Relaxed structures: MgHg2Zn3S6

In MgHg2Zn3S6, a fraction x of the Zn atoms was replaced by Be. Every composition used one cell of 12 atoms with 3 of these sites, and the atoms and the lattice relaxed.

MgHg2Zn3S6 (Cm), relaxed in r2SCAN:
{"group": "Cm", "cell": {"a": 20.624, "b": 3.938, "c": 6.512, "beta": 90.05}, "sites": [["Hg", "2a", 0.0551, 0.5, 0.0044], ["Hg", "2a", 0.2773, 0.5, 0.5077], ["Mg", "2a", 0.4448, 0, 0.5005], ["S", "2a", 0.0585, 0.5, 0.3962], ["S", "2a", 0.1195, 0, 0.8551], ["S", "2a", 0.2152, 0, 0.3544], ["S", "2a", 0.278, 0.5, 0.8974], ["S", "2a", 0.3925, 0.5, 0.3603], ["S", "2a", 0.4366, 0, 0.8775], ["Zn", "2a", 0.1124, 0, 0.4969], ["Zn", "2a", 0.2231, 0, 0.9975], ["Zn", "2a", 0.3869, 0.5, 0.0022]]}

MgHg2Zn3S6 (Cm), relaxed in PBEsol:
{"group": "Cm", "cell": {"a": 20.476, "b": 3.918, "c": 6.467, "beta": 90.09}, "sites": [["Hg", "2a", 0.0551, 0.5, 0.0035], ["Hg", "2a", 0.2773, 0.5, 0.5072], ["Mg", "2a", 0.445, 0, 0.501], ["S", "2a", 0.0593, 0.5, 0.3947], ["S", "2a", 0.119, 0, 0.8558], ["S", "2a", 0.2157, 0, 0.3552], ["S", "2a", 0.2777, 0.5, 0.8964], ["S", "2a", 0.392, 0.5, 0.3602], ["S", "2a", 0.4367, 0, 0.8799], ["Zn", "2a", 0.1126, 0, 0.4968], ["Zn", "2a", 0.223, 0, 0.9973], ["Zn", "2a", 0.3867, 0.5, 0.002]]}

MgHg2Zn3S6 (Cm), relaxed in r2SCAN+rVV10:
{"group": "Cm", "cell": {"a": 20.531, "b": 3.918, "c": 6.49, "beta": 90.05}, "sites": [["Hg", "2a", 0.0552, 0.5, 0.005], ["Hg", "2a", 0.2772, 0.5, 0.5087], ["Mg", "2a", 0.4447, 0, 0.5006], ["S", "2a", 0.0585, 0.5, 0.3961], ["S", "2a", 0.1196, 0, 0.8547], ["S", "2a", 0.2151, 0, 0.354], ["S", "2a", 0.2781, 0.5, 0.8975], ["S", "2a", 0.3923, 0.5, 0.3599], ["S", "2a", 0.4367, 0, 0.8772], ["Zn", "2a", 0.1123, 0, 0.4968], ["Zn", "2a", 0.2232, 0, 0.9973], ["Zn", "2a", 0.3871, 0.5, 0.0021]]}

MgHg2BeZn2S6 (Cm), relaxed in PBEsol:
{"group": "Cm", "cell": {"a": 20.18, "b": 3.834, "c": 6.386, "beta": 90.1}, "sites": [["Be", "2a", 0.3855, 0.5, 0.0005], ["Hg", "2a", 0.0494, 0.5, 0.0014], ["Hg", "2a", 0.282, 0.5, 0.5101], ["Mg", "2a", 0.4421, 0, 0.5], ["S", "2a", 0.0574, 0.5, 0.3977], ["S", "2a", 0.1203, 0, 0.8622], ["S", "2a", 0.2166, 0, 0.3596], ["S", "2a", 0.2858, 0.5, 0.9016], ["S", "2a", 0.3932, 0.5, 0.3287], ["S", "2a", 0.4285, 0, 0.8858], ["Zn", "2a", 0.1125, 0, 0.5016], ["Zn", "2a", 0.2266, 0, 0.0007]]}

MgHg2BeZn2S6 (Cm), relaxed in r2SCAN+rVV10:
{"group": "Cm", "cell": {"a": 20.277, "b": 3.834, "c": 6.405, "beta": 90.02}, "sites": [["Be", "2a", 0.3856, 0.5, 0.0007], ["Hg", "2a", 0.0493, 0.5, 0.0017], ["Hg", "2a", 0.2817, 0.5, 0.5119], ["Mg", "2a", 0.4422, 0, 0.4984], ["S", "2a", 0.0569, 0.5, 0.399], ["S", "2a", 0.1211, 0, 0.8617], ["S", "2a", 0.2161, 0, 0.359], ["S", "2a", 0.2861, 0.5, 0.9031], ["S", "2a", 0.3934, 0.5, 0.3291], ["S", "2a", 0.4287, 0, 0.8826], ["Zn", "2a", 0.1124, 0, 0.5018], ["Zn", "2a", 0.2267, 0, 0.0011]]}

MgHg2Be2ZnS6 (Cm), relaxed in PBEsol:
{"group": "Cm", "cell": {"a": 19.93, "b": 3.744, "c": 6.291, "beta": 90.08}, "sites": [["Be", "2a", 0.1133, 0, 0.4992], ["Be", "2a", 0.3864, 0.5, 0.003], ["Hg", "2a", 0.0527, 0.5, 0.0094], ["Hg", "2a", 0.278, 0.5, 0.5091], ["Mg", "2a", 0.4465, 0, 0.5016], ["S", "2a", 0.0652, 0.5, 0.4077], ["S", "2a", 0.1197, 0, 0.8324], ["S", "2a", 0.2074, 0, 0.3609], ["S", "2a", 0.2856, 0.5, 0.9047], ["S", "2a", 0.3918, 0.5, 0.3352], ["S", "2a", 0.4304, 0, 0.8893], ["Zn", "2a", 0.2232, 0, 0.9977]]}

MgHg2Be3S6 (Cm), relaxed in PBEsol:
{"group": "Cm", "cell": {"a": 19.596, "b": 3.665, "c": 6.21, "beta": 90.26}, "sites": [["Be", "2a", 0.1169, 0, 0.4946], ["Be", "2a", 0.223, 0, 0.9978], ["Be", "2a", 0.3826, 0.5, 0.0049], ["Hg", "2a", 0.0556, 0.5, 0.0058], ["Hg", "2a", 0.2751, 0.5, 0.5187], ["Mg", "2a", 0.4465, 0, 0.5041], ["S", "2a", 0.066, 0.5, 0.4104], ["S", "2a", 0.1289, 0, 0.8345], ["S", "2a", 0.2086, 0, 0.3325], ["S", "2a", 0.2776, 0.5, 0.9161], ["S", "2a", 0.3897, 0.5, 0.3381], ["S", "2a", 0.4295, 0, 0.8925]]}
